Computed properties of KCaI3 (P4/mbm)

This crystal was modelled from RbSrCl3 (P4/mbm) by replacing Rb by K, then replacing Cl by I, then replacing Sr by Ca.

Method
Structure relaxed by r2SCAN in the program VASP. Relaxed separately: PBE (GPAW) and the machine-learned potential PET-MAD-S 1.6.

Computing times, on virtual CPUs of a shared server
Method | k-points | One run
r2SCAN (VASP) | 3×3×4 | not given
PBE (GPAW) | 3×3×4 | 3.9 min on 2 CPUs
HSE06@PBE (GPAW) | 2×2×2 | 72 s on 4 CPUs
PET-MAD-S 1.6 | n/a | under 1 s on 1 CPU
One run is the wall time to compute the 10-atom cell from scratch, at fixed geometry with those k-points, plus any analysis of its bands, orbitals and charges, which differs between methods.

A machine-learned potential finds that this structure, once disturbed, distorts and gains at least 29 meV per atom. Spin-orbit coupling is left out of the properties listed below, though the crystal holds I. The formation energy's elemental references include the I2 molecule.

Structure
Tetragonal, P4/mbm (No. 127), with a = 8.417 Å, c = 6.201 Å
I 2a (0, 0, 0), 4h (0.174, 0.326, 1/2)
K 2d (0, 1/2, 0)
Ca 2b (0, 0, 1/2)

K has 8 I at 3.73 to 4.21 Å; Ca has 6 I at 3.10 to 3.11 Å.

Stability
At 0 K, PBE finds it unstable, with imaginary vibration at the zone centre (down to 28i cm⁻¹).

Properties
Property | r2SCAN | PBE | PET-MAD-S 1.6
Band gap (eV) | 4.29 | 3.64 | n/a
Formation energy (eV/atom) | −1.902 | −1.675 | −1.917
Volume per atom (Å³) | 43.93 | 44.77 | 43.61
Bulk modulus (GPa) | n/a | n/a | 17
Harmonic-mean electron mass (m_e) | 0.525 | n/a | n/a
Shear modulus (GPa) | n/a | n/a | 8
Debye temperature from elasticity (K) | n/a | n/a | 141
Highest TO phonon at Γ (cm⁻¹) | n/a | 170 | 179

In r2SCAN the gap is direct; the valence edge is mainly I p; the conduction edge is mainly I s and K s.